Relaxed structures: ScPd2Sn

In ScPd2Sn, every Pd atom was replaced by Ni or Pt. Each began in the structure of ScPd2Sn, and the atoms and the lattice relaxed within its symmetry.

ScPt2Sn (Fm-3m), unstable to distortion according to a learned potential, relaxed in PBEsol (VASP):
{"group": "Fm-3m", "cell": {"a": 6.533}, "sites": [["Pt", "8c", 0.25, 0.25, 0.25], ["Sc", "4b", 0, 0, 0.5], ["Sn", "4a", 0, 0, 0]]}

ScPt2Sn (Fm-3m), unstable to distortion according to a learned potential, relaxed in LDA (GPAW):
{"group": "Fm-3m", "cell": {"a": 6.473}, "sites": [["Pt", "8c", 0.25, 0.25, 0.25], ["Sc", "4b", 0, 0, 0.5], ["Sn", "4a", 0, 0, 0]]}

ScNi2Sn (Fm-3m), held on the lattice of ScPd2Sn, spin-polarized, relaxed in PBEsol (VASP):
{"group": "Fm-3m", "cell": {"a": 6.496}, "sites": [["Ni", "8c", 0.25, 0.25, 0.25], ["Sc", "4b", 0, 0, 0.5], ["Sn", "4a", 0, 0, 0]]}

ScNi2Sn (Fm-3m), held on the lattice of ScPd2Sn, spin-polarized, relaxed in LDA (GPAW):
{"group": "Fm-3m", "cell": {"a": 6.43}, "sites": [["Ni", "8c", 0.25, 0.25, 0.25], ["Sc", "4b", 0, 0, 0.5], ["Sn", "4a", 0, 0, 0]]}

ScNi2Sn (Fm-3m), held on the lattice of ScPd2Sn, spin-polarized, relaxed in r2SCAN (VASP):
{"group": "Fm-3m", "cell": {"a": 6.549}, "sites": [["Ni", "8c", 0.25, 0.25, 0.25], ["Sc", "4b", 0, 0, 0.5], ["Sn", "4a", 0, 0, 0]]}
